Relaxed structures: La2Pt4Ga3Si

One point defect at a time was put into La2Pt4Ga3Si: Si-on-Ga antisite (4-fold site); La-on-Ga antisite (4-fold site); Pt-on-Ga antisite (5-fold site). The perfect cell has 30 atoms. Its lattice was held, and the atoms relaxed.

La2Pt4Ga3Si (P-4m2), relaxed in r2SCAN:
{"group": "P-4m2", "cell": {"a": 4.346, "c": 10.174}, "sites": [["Ga", "1c", 0.5, 0.5, 0.5], ["Ga", "2g", 0, 0.5, 0.1297], ["La", "2g", 0, 0.5, 0.7435], ["Pt", "1a", 0, 0, 0], ["Pt", "1b", 0.5, 0.5, 0], ["Pt", "2g", 0, 0.5, 0.3783], ["Si", "1d", 0, 0, 0.5]]}

La2Pt4Ga3Si (P-4m2), relaxed in PBEsol:
{"group": "P-4m2", "cell": {"a": 4.307, "c": 10.136}, "sites": [["Ga", "1c", 0.5, 0.5, 0.5], ["Ga", "2g", 0, 0.5, 0.1316], ["La", "2g", 0, 0.5, 0.7434], ["Pt", "1a", 0, 0, 0], ["Pt", "1b", 0.5, 0.5, 0], ["Pt", "2g", 0, 0.5, 0.3779], ["Si", "1d", 0, 0, 0.5]]}

A neutral Si-on-Ga antisite (4-fold site) in La2Pt4Ga3Si (P-4m2), 30-atom cell, relaxed in r2SCAN:
{"group": "C222", "cell": {"a": 6.147, "b": 18.44, "c": 10.174}, "sites": [["Ga", "4h", 0, 0.1642, 0.5], ["Ga", "4k", 0.25, 0.25, 0.1307], ["Ga", "8l", 0.249, 0.0838, 0.8698], ["La", "4k", 0.25, 0.25, 0.742], ["La", "8l", 0.2494, 0.4168, 0.2565], ["Pt", "2a", 0, 0, 0], ["Pt", "2b", 0, 0.5, 0], ["Pt", "4g", 0, 0.1673, 0], ["Pt", "4g", 0, 0.3332, 0], ["Pt", "4k", 0.25, 0.25, 0.3805], ["Pt", "8l", 0.2422, 0.4194, 0.6183], ["Si", "2c", 0, 0.5, 0.5], ["Si", "2d", 0, 0, 0.5], ["Si", "4h", 0, 0.3328, 0.5]]}

A neutral Si-on-Ga antisite (4-fold site) in La2Pt4Ga3Si (P-4m2), 30-atom cell, relaxed in PBEsol:
{"group": "C222", "cell": {"a": 6.09, "b": 18.271, "c": 10.136}, "sites": [["Ga", "4h", 0, 0.1644, 0.5], ["Ga", "4k", 0.25, 0.25, 0.1325], ["Ga", "8l", 0.249, 0.0837, 0.8676], ["La", "4k", 0.25, 0.25, 0.742], ["La", "8l", 0.2495, 0.4167, 0.2566], ["Pt", "2a", 0, 0, 0], ["Pt", "2b", 0, 0.5, 0], ["Pt", "4g", 0, 0.1671, 0], ["Pt", "4g", 0, 0.3333, 0], ["Pt", "4k", 0.25, 0.25, 0.3798], ["Pt", "8l", 0.2421, 0.4193, 0.6188], ["Si", "2c", 0, 0.5, 0.5], ["Si", "2d", 0, 0, 0.5], ["Si", "4h", 0, 0.3327, 0.5]]}

A neutral La-on-Ga antisite (4-fold site) in La2Pt4Ga3Si (P-4m2), 30-atom cell, relaxed in r2SCAN:
{"group": "C222", "cell": {"a": 6.147, "b": 18.44, "c": 10.174}, "sites": [["Ga", "4h", 0, 0.1749, 0.5], ["Ga", "4k", 0.25, 0.25, 0.1215], ["Ga", "8l", 0.2449, 0.4193, 0.8709], ["La", "2c", 0, 0.5, 0.5], ["La", "4k", 0.25, 0.25, 0.754], ["La", "8l", 0.241, 0.0868, 0.2487], ["Pt", "2a", 0, 0, 0], ["Pt", "2b", 0, 0.5, 0], ["Pt", "4g", 0, 0.1628, 0], ["Pt", "4g", 0, 0.3349, 0], ["Pt", "4k", 0.25, 0.25, 0.3671], ["Pt", "8l", 0.2315, 0.0921, 0.6301], ["Si", "2d", 0, 0, 0.5], ["Si", "4h", 0, 0.3284, 0.5]]}

A neutral La-on-Ga antisite (4-fold site) in La2Pt4Ga3Si (P-4m2), 30-atom cell, relaxed in PBEsol:
{"group": "C222", "cell": {"a": 6.09, "b": 18.271, "c": 10.136}, "sites": [["Ga", "4h", 0, 0.1743, 0.5], ["Ga", "4k", 0.25, 0.25, 0.1234], ["Ga", "8l", 0.2456, 0.4192, 0.87], ["La", "2c", 0, 0.5, 0.5], ["La", "4k", 0.25, 0.25, 0.7534], ["La", "8l", 0.2419, 0.0863, 0.2491], ["Pt", "2a", 0, 0, 0], ["Pt", "2b", 0, 0.5, 0], ["Pt", "4g", 0, 0.1633, 0], ["Pt", "4g", 0, 0.3349, 0], ["Pt", "4k", 0.25, 0.25, 0.3673], ["Pt", "8l", 0.2326, 0.0917, 0.6301], ["Si", "2d", 0, 0, 0.5], ["Si", "4h", 0, 0.3287, 0.5]]}

A neutral Pt-on-Ga antisite (5-fold site) in La2Pt4Ga3Si (P-4m2), 30-atom cell, relaxed in r2SCAN:
30
Lattice="4.3462 4.3462 0 -4.3462 8.6925 0 0 0 10.174" pbc="T T T"
Pt 0.001 4.355 0.045
Pt -2.173 6.519 0.036
Pt 0 8.692 0.028
Pt -0.001 13.03 0.045
Pt 2.166 6.515 0.055
Pt -2.166 10.87 0.055
Ga -2.168 4.337 1.347
Ga 2.173 4.346 1.345
Ga -2.178 8.702 1.347
La 0 2.173 2.584
La -0.032 6.543 2.571
La 0.032 10.842 2.571
Pt 2.173 4.346 3.833
Pt -2.147 8.658 3.866
Pt 2.147 8.727 3.866
Si 0.001 4.424 5.027
Ga 2.072 6.524 5.027
Ga -2.072 10.861 5.027
Si -0.001 12.961 5.027
Si 0 8.692 5.146
Ga -2.173 6.519 5.153
Pt 0 2.173 6.002
Pt -0.003 6.516 6.39
Pt 0.003 10.869 6.39
La -2.08 4.256 7.63
La 2.173 4.346 7.65
La -2.267 8.783 7.63
Pt 0 2.173 8.594
Ga -0.017 6.537 8.902
Ga 0.017 10.848 8.902

A neutral Pt-on-Ga antisite (5-fold site) in La2Pt4Ga3Si (P-4m2), 30-atom cell, relaxed in PBEsol:
30
Lattice="4.3066 4.3066 0 -4.3066 8.6131 0 0 0 10.1364" pbc="T T T"
Pt 0 0.004 0.037
Pt 2.147 2.157 0.044
Pt 0 4.303 0.037
Pt -2.153 6.46 0.041
Pt 2.159 6.456 0.044
Pt 0 8.613 0.035
Ga -2.149 4.297 1.36
Ga 2.153 4.307 1.352
Ga -2.158 8.623 1.36
La 0 2.153 2.578
La -0.031 6.483 2.564
La 0.031 10.743 2.564
Pt 2.153 4.307 3.814
Pt -2.127 8.579 3.849
Pt 2.127 8.648 3.849
Si 0 4.382 5.006
Ga 2.055 6.464 5.008
Ga -2.055 10.763 5.008
Si 0 12.845 5.006
Ga -2.153 6.46 5.134
Si 0 8.613 5.127
Pt 0 2.153 5.99
Pt -0.004 6.456 6.37
Pt 0.004 10.77 6.37
La -2.062 4.217 7.603
La 2.153 4.307 7.624
La -2.244 8.703 7.603
Pt 0 2.153 8.55
Ga -0.015 6.476 8.855
Ga 0.015 10.751 8.855
